Ag4S3 (I41/amd)

Ag4S3 was modelled from Cu4O3 (I41/amd) by replacing O by S, then replacing Cu by Ag.

Method
We optimised the atoms and lattice with plane-wave r2SCAN in VASP, keeping the symmetry. We then ran the hybrid HSE06 (VASP) on the result. For comparison we relaxed it with PBEsol (VASP) and the machine-learned potential PET-OMat-S.

Computing times, on virtual CPUs of a shared Intel Xeon server
Method | k-points | One run
r2SCAN (VASP) | 6×6×6 | not given
r2SCAN (GPAW) | 6×6×6 | 8.4 min on 8 CPUs
PBEsol (VASP) | 6×6×6 | not given
HSE06 (VASP) | 6×6×6 | not given
PET-OMat-S | n/a | under 1 s on 1 CPU
One run is the wall time to compute the 14-atom cell from scratch, at fixed geometry with those k-points, plus any analysis of its bands, orbitals and charges, which differs between methods. HSE06 (VASP) takes its exact exchange from every second k-point along each axis.

The formation energy's elemental references include the S8 molecule. HSE06 tends to make a metal's bands too wide and its moments too large, so a GGA is often nearer to measurement. The density of states is a broadened average over interpolated bands, and can be 20% or more from the value at the Fermi level itself.

Structure
The crystal is tetragonal (I41/amd). Its primitive cell in extended XYZ format, in Å:
14
Lattice="-3.6326 3.6326 6.4167 3.6326 -3.6326 6.4167 3.6326 3.6326 -6.4167" pbc="T T T"
S 3.633 0 3.208
S 0 0 6.417
S 0 0 9.729
S 0 3.633 6.313
S 0 3.633 0.104
S 0 0 3.105
Ag 3.633 1.816 1.604
Ag 1.816 3.633 -1.604
Ag 0 1.816 8.021
Ag 1.816 0 4.813
Ag 0 5.449 1.604
Ag 1.816 3.633 4.813
Ag 0 1.816 1.604
Ag -1.816 3.633 4.813

Stability
At 0 K, PET-OMat-S finds it unstable, with imaginary vibration at the zone centre (down to 26i cm⁻¹).

Properties
Method | Formation energy (eV/atom) | Volume per atom (Å³) | Density of states within 0.4 eV of E_F (states/eV per atom)
r2SCAN | −0.012 | 24.19 | 0.39
HSE06 | n/a | n/a | 0.33
PBEsol | 0.058 | 23.46 | 0.39
PET-OMat-S | 0.002 | 25.11 | n/a

It has no band gap in r2SCAN, and the states at the Fermi level are mainly S p and Ag d. It has none in HSE06 either.